Relaxed structures: MgCdSe2

Films of MgCdSe2 with (110) faces were cut to different thicknesses. Each has the bulk's composition, and bare surfaces. The in-plane lattice was held at the bulk's, and all atoms relaxed.

The (110) surface of MgCdSe2 (I-42d), 4.2 Å film, relaxed in PBEsol (VASP):
8
Lattice="7.3727 -0.0001 0 -2.4879 6.9402 0 0 0 15.2088" pbc="T T F"
Se -1.002 5.882 6.302
Se 3.82 2.509 6.372
Cd 3.553 0.131 7.318
Mg 5.864 3.624 7.317
Cd 7.24 0.131 7.891
Mg 2.177 3.624 7.891
Se 0.133 2.509 8.837
Se 2.684 5.882 8.907

The (110) surface of MgCdSe2 (I-42d), 6.4 Å film, relaxed in PBEsol (VASP):
12
Lattice="7.3727 -0.0001 0 -2.4879 6.9402 0 0 0 17.3306" pbc="T T F"
Se -1.251 6.024 6.341
Se 3.695 2.656 6.433
Mg 5.974 3.581 6.918
Cd 3.482 0.16 6.974
Se 0.156 2.513 8.613
Mg 2.61 3.352 8.665
Se 2.572 5.945 8.717
Cd -2.257 6.778 8.665
Mg 3.53 0.108 10.412
Cd 5.909 3.609 10.356
Se 3.632 2.566 10.897
Se -1.208 6.085 10.99

The (110) surface of MgCdSe2 (I-42d), 8.5 Å film, relaxed in PBEsol (VASP):
16
Lattice="7.3727 -0.0001 0 -2.4879 6.9402 0 0 0 19.4524" pbc="T T F"
Se -1.235 6.009 6.301
Se 3.703 2.64 6.381
Cd 3.432 0.188 7.098
Mg 5.902 3.626 7.084
Mg 2.543 3.407 8.504
Cd -2.372 6.843 8.488
Se 0.121 2.545 8.719
Se 2.514 5.972 8.817
Se 3.758 2.502 10.635
Se -1.123 6.016 10.734
Mg 1.299 6.877 10.948
Cd -1.128 3.372 10.965
Mg 7.146 0.156 12.369
Cd 2.188 3.658 12.354
Se 2.459 6.11 13.071
Se 0.009 2.539 13.152

The (110) surface of MgCdSe2 (I-42d), 10.6 Å film, relaxed in PBEsol (VASP):
20
Lattice="7.3727 -0.0001 0 -2.4879 6.9402 0 0 0 21.5742" pbc="T T F"
Se -1.292 6.049 6.323
Se 3.66 2.677 6.415
Cd 3.406 0.205 7.035
Mg 5.888 3.644 7.021
Se 0.116 2.555 8.636
Mg 2.545 3.407 8.588
Cd -2.366 6.842 8.574
Se 2.508 5.976 8.722
Se 3.716 2.523 10.741
Cd -1.154 3.407 10.787
Se -1.167 6.06 10.833
Mg 1.287 6.878 10.787
Se 0.076 2.498 12.938
Se 2.548 6.033 12.852
Cd 2.576 3.388 13
Mg -2.394 6.865 12.986
Cd 3.399 0.195 14.539
Mg 5.884 3.637 14.553
Se -1.33 6.062 15.159
Se 3.685 2.645 15.251
